ZrTiCu (P4/mmm)

The starting structure is a calculated one from the Open Quantum Materials Database.

Method
The geometry is from r2SCAN (our DFT code, 500 eV cutoff) under symmetry constraints. Values from the hybrid HSE06 (our DFT code) follow a separate relaxation.

Computing times, on virtual CPUs of a shared AMD EPYC server
Method | k-points | One run
r2SCAN (our DFT code) | 12×12×4 | 46 s on 1 CPU
r2SCAN-L (VASP) | 12×12×4 | not given
r2SCAN+SOC (our DFT code) | 12×12×4 | 74 s on 2 CPUs
HSE06 (our DFT code) | 10×10×3 | 32 s on 4 CPUs
One run is the wall time to compute the 6-atom cell from scratch, at fixed geometry with those k-points, plus any analysis of its bands, orbitals and charges, which differs between methods.

The plasma energy is the unscreened one, from the bands' slopes on the Fermi surface, which was sampled on a fine grid of its own, and not on the k-mesh. It is not the plasmon's energy, which is shifted by transitions between bands. Among metals that have been measured, Drude fits to optical data mostly come within 10% of such values for simple and noble metals. They are up to about 40% lower for transition metals and their compounds, and lower still for strongly correlated ones. The mean over directions is a root mean square, and can be far from the value in any one direction: here the values in the basal plane and along c differ by a factor of up to 1.5. The product ρλ of resistivity and mean free path follows from the Fermi surface alone, which was sampled on a fine grid of its own, and not on the k-mesh. It assumes one mean free path λ for all electrons, and gives neither ρ nor λ by itself. The smaller it is, the less resistivity a thin film's or wire's surfaces add. As a guide to real films it is rough: among metals that have been measured, fits to resistivity against thickness match it for some, and are larger for most, at times tenfold. The mean over directions is a harmonic one, and can be far from the value in any one direction: here the values in the basal plane and along c differ by a factor of up to 2.4. HSE06 tends to make a metal's bands too wide and its moments too large, so a GGA is often nearer to measurement.

Structure
The crystal is tetragonal (P4/mmm). Its primitive cell in fractional coordinates:
a, b, c = 3.092, 3.092, 10.818 Å; α, β, γ = 90°, 90°, 90°
Ti 0.5 0.5 0.1454
Ti 0.5 0.5 0.8546
Cu 0 0 0
Cu 0.5 0.5 0.5
Zr 0 0 0.331
Zr 0 0 0.669

Properties
Method | Formation energy (eV/atom) | Volume per atom (Å³) | Drude plasma energy (mean over directions), in eV | Resistivity times mean free path, ρλ (mean over directions), in 10⁻¹⁶ Ω m²
r2SCAN | −0.102 | 17.24 | 3.00 | 19.3
HSE06 | −0.082 | 17.38 | n/a | n/a

It has no band gap in r2SCAN, and the states at the Fermi level are mainly Ti d and Zr d. It has none in HSE06 either.

Stability
At 0 K, PBEsol in our DFT code finds an imaginary vibration in a supercell of 192 atoms, which may only come from too few k-points, though PBEsol in the program VASP finds no imaginary vibration at the zone centre.